Trigonal Ga4SbN2P3 from first principles

This crystal was built from Ga4AlN2As3 (R3m; itself made from GaAs by substitution) by replacing As by P, then replacing Al by Sb.

How was it computed?
r2SCAN: meta-GGA DFT (VASP), gave the structure
PBEsol: plane-wave DFT (VASP), relaxed for itself
MACE-MPA-0: machine-learned potential, relaxed for itself

Computing times, on virtual CPUs of a shared Intel Xeon server
Method | k-points | One run
r2SCAN (VASP) | 9×9×9 | 4.7 min on 4 CPUs
PBEsol (VASP) | 9×9×9 | 4.1 min on 2 CPUs
SCAN (VASP) | 9×9×9 | 10 min on 4 CPUs
MACE-MPA-0 | n/a | under 1 s on 1 CPU
One run is the wall time to compute the 10-atom cell from scratch, at fixed geometry with those k-points, plus any analysis of its bands, orbitals and charges, which differs between methods.

A machine-learned potential finds that this structure, once disturbed, distorts and gains at least 19 meV per atom. The formation energy's elemental references include orthorhombic P. The density of states is a broadened average over interpolated bands, and can be 20% or more from the value at the Fermi level itself.

Where are the atoms?
The crystal is trigonal, R3m (No. 160, hexagonal axes), with a = 3.788 Å, c = 43.271 Å. Its sites are N 3a (0, 0, 0.4553), 3a (0, 0, 0.8470); Sb 3a (0, 0, 0.1854); Ga 3a (0, 0, 0.0034), 3a (0, 0, 0.4102), 3a (0, 0, 0.7995), 3a (0, 0, 0.5967); P 3a (0, 0, 0.0574), 3a (0, 0, 0.2444), 3a (0, 0, 0.6508).

What does the calculation predict?
Method | Formation energy (eV/atom) | Volume per atom (Å³) | Density of states at E_F (states/eV per atom)
r2SCAN | −0.117 | 17.92 | 0.07
PBEsol | −0.075 | 17.77 | 0.08
MACE-MPA-0 | −0.122 | 18.74 | n/a

It has no band gap in r2SCAN.

What is known of its stability?
At 0 K, MACE-MPA-0 finds it unstable against strain.